Relaxed structures: MgIn4Ga4

One point defect at a time was put into MgIn4Ga4: In-on-Ga antisite; He interstitial; H interstitial. The perfect cell has 27 atoms. Its lattice was held, and the atoms relaxed.

MgIn4Ga4 (I4/mmm), relaxed in r2SCAN:
{"group": "I4/mmm", "cell": {"a": 9.097, "c": 4.764}, "sites": [["Ga", "8i", 0, 0.3476, 0], ["In", "8h", 0.1705, 0.1705, 0.5], ["Mg", "2a", 0, 0, 0]]}

A neutral In-on-Ga antisite in MgIn4Ga4 (I4/mmm), 27-atom cell, relaxed in r2SCAN:
{"group": "Imm2", "cell": {"a": 9.097, "b": 14.293, "c": 9.097}, "sites": [["Ga", "2a", 0, 0, 0.6642], ["Ga", "4c", 0.1455, 0.5, 0.4462], ["Ga", "4d", 0, 0.3062, 0.6763], ["Ga", "4d", 0, 0.3289, 0.3821], ["Ga", "8e", 0.1572, 0.1641, 0.5173], ["In", "2a", 0, 0, 0.3495], ["In", "4c", 0.1635, 0.5, 0.7589], ["In", "4c", 0.1708, 0.5, 0.1128], ["In", "8e", 0.169, 0.184, 0.1927], ["In", "8e", 0.1717, 0.1518, 0.8499], ["Mg", "2a", 0, 0, 0.0223], ["Mg", "4d", 0, 0.332, 0.9858]]}

A neutral In-on-Ga antisite in MgIn4Ga4 (I4/mmm), 27-atom cell, relaxed in PBEsol:
{"group": "Imm2", "cell": {"a": 9.068, "b": 14.171, "c": 9.068}, "sites": [["Ga", "2a", 0, 0, 0.3266], ["Ga", "4c", 0.153, 0.5, 0.5157], ["Ga", "4d", 0, 0.3288, 0.348], ["Ga", "4d", 0, 0.3416, 0.6562], ["Ga", "8e", 0.1546, 0.1713, 0.4916], ["In", "2a", 0, 0, 0.6429], ["In", "4c", 0.166, 0.5, 0.1953], ["In", "4c", 0.1719, 0.5, 0.8544], ["In", "8e", 0.17, 0.1758, 0.8195], ["In", "8e", 0.1702, 0.1591, 0.16], ["Mg", "2a", 0, 0, 0.9832], ["Mg", "4d", 0, 0.3333, 0.0119]]}

A neutral He interstitial in MgIn4Ga4 (I4/mmm), 27-atom cell, relaxed in r2SCAN:
{"group": "I4/mmm", "cell": {"a": 9.097, "c": 14.293}, "sites": [["Ga", "8i", 0, 0.3497, 0], ["Ga", "16n", 0, 0.3453, 0.3374], ["He", "2b", 0, 0, 0.5], ["In", "8h", 0.1928, 0.1928, 0.5], ["In", "16m", 0.1671, 0.1671, 0.1737], ["Mg", "2a", 0, 0, 0], ["Mg", "4e", 0, 0, 0.335]]}

A neutral He interstitial in MgIn4Ga4 (I4/mmm), 27-atom cell, relaxed in PBEsol:
{"group": "I4/mmm", "cell": {"a": 9.068, "c": 14.171}, "sites": [["Ga", "8i", 0, 0.3489, 0], ["Ga", "16n", 0, 0.3452, 0.3361], ["He", "2b", 0, 0, 0.5], ["In", "8h", 0.1905, 0.1905, 0.5], ["In", "16m", 0.1674, 0.1674, 0.1723], ["Mg", "2a", 0, 0, 0], ["Mg", "4e", 0, 0, 0.334]]}

A neutral H interstitial in MgIn4Ga4 (I4/mmm), 27-atom cell, relaxed in r2SCAN:
{"group": "I4/mmm", "cell": {"a": 9.097, "c": 14.293}, "sites": [["Ga", "8i", 0, 0.347, 0], ["Ga", "16n", 0, 0.3458, 0.3355], ["H", "2b", 0, 0, 0.5], ["In", "8h", 0.18, 0.18, 0.5], ["In", "16m", 0.1677, 0.1677, 0.1713], ["Mg", "2a", 0, 0, 0], ["Mg", "4e", 0, 0, 0.3436]]}

A neutral H interstitial in MgIn4Ga4 (I4/mmm), 27-atom cell, relaxed in PBEsol:
{"group": "I4/mmm", "cell": {"a": 9.068, "c": 14.171}, "sites": [["Ga", "8i", 0, 0.3464, 0], ["Ga", "16n", 0, 0.3454, 0.3345], ["H", "2b", 0, 0, 0.5], ["In", "8h", 0.1783, 0.1783, 0.5], ["In", "16m", 0.168, 0.168, 0.1701], ["Mg", "2a", 0, 0, 0], ["Mg", "4e", 0, 0, 0.3406]]}
